Computed properties of In2Ga5AsBi6 (Imm2)

This crystal was built from In2Ga5AsSb6 (Imm2; itself made from GaSb by substitution) by replacing Sb by Bi.

r2SCAN: meta-GGA DFT (VASP), gave the structure
PBEsol: plane-wave DFT (VASP), relaxed for itself
MACE-MPA-0: machine-learned potential, relaxed for itself

Computing times, on virtual CPUs of a shared Intel Xeon server
Method | k-points | One run
r2SCAN (VASP) | 7×7×7 | 8.9 min on 16 CPUs
PBEsol (VASP) | 7×7×7 | 5.3 min on 16 CPUs
MS-PBEl (VASP) | 7×7×7 | 11 min on 16 CPUs
MACE-MPA-0 | n/a | under 1 s on 1 CPU
One run is the wall time to compute the 14-atom cell from scratch, at fixed geometry with those k-points, plus any analysis of its bands, orbitals and charges, which differs between methods.

The density of states is a broadened average over interpolated bands, and can be 20% or more from the value at the Fermi level itself.

The crystal is orthorhombic (Imm2). Its primitive cell in extended XYZ format, in Å:
14
Lattice="0 0 4.4994 4.4964 0 0 -2.2482 22.3988 2.2497" pbc="T T T"
Ga 0 0.256 4.499
Ga 2.248 2.828 2.25
Ga 2.248 9.563 2.25
Ga 0 12.741 4.499
Ga 0 19.502 4.499
As 2.248 1.541 4.499
In 0 6.181 4.499
In 2.248 16.122 2.25
Bi 0 4.394 2.25
Bi 2.248 7.99 4.499
Bi 0 11.154 2.25
Bi 2.248 14.318 4.499
Bi 0 17.924 2.25
Bi 2.248 21.079 4.499

Formation energy (eV/atom): r2SCAN gives −0.053, PBEsol gives 0.043, MACE-MPA-0 gives −0.007
Volume per atom (Å³): r2SCAN gives 32.37, PBEsol gives 32.00, MACE-MPA-0 gives 33.00
Bulk modulus (GPa): MACE-MPA-0 gives 39
Density of states within 0.4 eV of E_F (states/eV per atom): r2SCAN gives 0.11, PBEsol gives 0.15

It has no band gap in r2SCAN.

At 0 K, MACE-MPA-0 finds no imaginary vibration in a supercell of 56 atoms.